Relaxed structures: TiTa2Nb5

One point defect at a time was put into TiTa2Nb5: Nb-on-Ti antisite; Nb vacancy (next to 8 Nb); Ti-on-Nb antisite (next to 8 Nb). The perfect cell has 32 atoms. Its lattice was held, and the atoms relaxed.

A neutral Nb-on-Ti antisite in TiTa2Nb5 (I4/mmm), 32-atom cell, relaxed in r2SCAN:
{"group": "I4/mmm", "cell": {"a": 6.593, "c": 26.363}, "sites": [["Nb", "2a", 0, 0, 0], ["Nb", "4c", 0, 0.5, 0], ["Nb", "4e", 0, 0, 0.2501], ["Nb", "16m", 0.2484, 0.2484, 0.0625], ["Nb", "16m", 0.2494, 0.2494, 0.3125], ["Ta", "4e", 0, 0, 0.1253], ["Ta", "4e", 0, 0, 0.3768], ["Ta", "8g", 0, 0.5, 0.1264], ["Ti", "2b", 0, 0, 0.5], ["Ti", "4d", 0, 0.5, 0.25]]}

A neutral Nb-on-Ti antisite in TiTa2Nb5 (I4/mmm), 32-atom cell, relaxed in PBEsol:
{"group": "I4/mmm", "cell": {"a": 6.529, "c": 26.142}, "sites": [["Nb", "2a", 0, 0, 0], ["Nb", "4c", 0, 0.5, 0], ["Nb", "4e", 0, 0, 0.2502], ["Nb", "16m", 0.2487, 0.2487, 0.0624], ["Nb", "16m", 0.2494, 0.2494, 0.3123], ["Ta", "4e", 0, 0, 0.1254], ["Ta", "4e", 0, 0, 0.3767], ["Ta", "8g", 0, 0.5, 0.1263], ["Ti", "2b", 0, 0, 0.5], ["Ti", "4d", 0, 0.5, 0.25]]}

A neutral Nb vacancy (next to 8 Nb) in TiTa2Nb5 (I4/mmm), 32-atom cell, relaxed in r2SCAN:
{"group": "I4/mmm", "cell": {"a": 6.593, "c": 26.363}, "sites": [["Nb", "2b", 0, 0, 0.5], ["Nb", "4d", 0, 0.5, 0.25], ["Nb", "16m", 0.2406, 0.2406, 0.0602], ["Nb", "16m", 0.2464, 0.2464, 0.3138], ["Ta", "4e", 0, 0, 0.1292], ["Ta", "4e", 0, 0, 0.3753], ["Ta", "8g", 0, 0.5, 0.1214], ["Ti", "4c", 0, 0.5, 0], ["Ti", "4e", 0, 0, 0.2506]]}

A neutral Nb vacancy (next to 8 Nb) in TiTa2Nb5 (I4/mmm), 32-atom cell, relaxed in PBEsol:
{"group": "I4/mmm", "cell": {"a": 6.529, "c": 26.142}, "sites": [["Nb", "2b", 0, 0, 0.5], ["Nb", "4d", 0, 0.5, 0.25], ["Nb", "16m", 0.2431, 0.2431, 0.0603], ["Nb", "16m", 0.2474, 0.2474, 0.3137], ["Ta", "4e", 0, 0, 0.1285], ["Ta", "4e", 0, 0, 0.3752], ["Ta", "8g", 0, 0.5, 0.1217], ["Ti", "4c", 0, 0.5, 0], ["Ti", "4e", 0, 0, 0.2508]]}

A neutral Ti-on-Nb antisite (next to 8 Nb) in TiTa2Nb5 (I4/mmm), 32-atom cell, relaxed in r2SCAN:
{"group": "I4/mmm", "cell": {"a": 6.593, "c": 26.363}, "sites": [["Nb", "2b", 0, 0, 0.5], ["Nb", "4d", 0, 0.5, 0.25], ["Nb", "16m", 0.2481, 0.2481, 0.4373], ["Nb", "16m", 0.2491, 0.2491, 0.1871], ["Ta", "4e", 0, 0, 0.1249], ["Ta", "4e", 0, 0, 0.3734], ["Ta", "8g", 0, 0.5, 0.1236], ["Ti", "2a", 0, 0, 0], ["Ti", "4c", 0, 0.5, 0], ["Ti", "4e", 0, 0, 0.2509]]}

A neutral Ti-on-Nb antisite (next to 8 Nb) in TiTa2Nb5 (I4/mmm), 32-atom cell, relaxed in PBEsol:
{"group": "I4/mmm", "cell": {"a": 6.529, "c": 26.142}, "sites": [["Nb", "2b", 0, 0, 0.5], ["Nb", "4d", 0, 0.5, 0.25], ["Nb", "16m", 0.2486, 0.2486, 0.4375], ["Nb", "16m", 0.2493, 0.2493, 0.1873], ["Ta", "4e", 0, 0, 0.125], ["Ta", "4e", 0, 0, 0.3736], ["Ta", "8g", 0, 0.5, 0.1237], ["Ti", "2a", 0, 0, 0], ["Ti", "4c", 0, 0.5, 0], ["Ti", "4e", 0, 0, 0.2506]]}
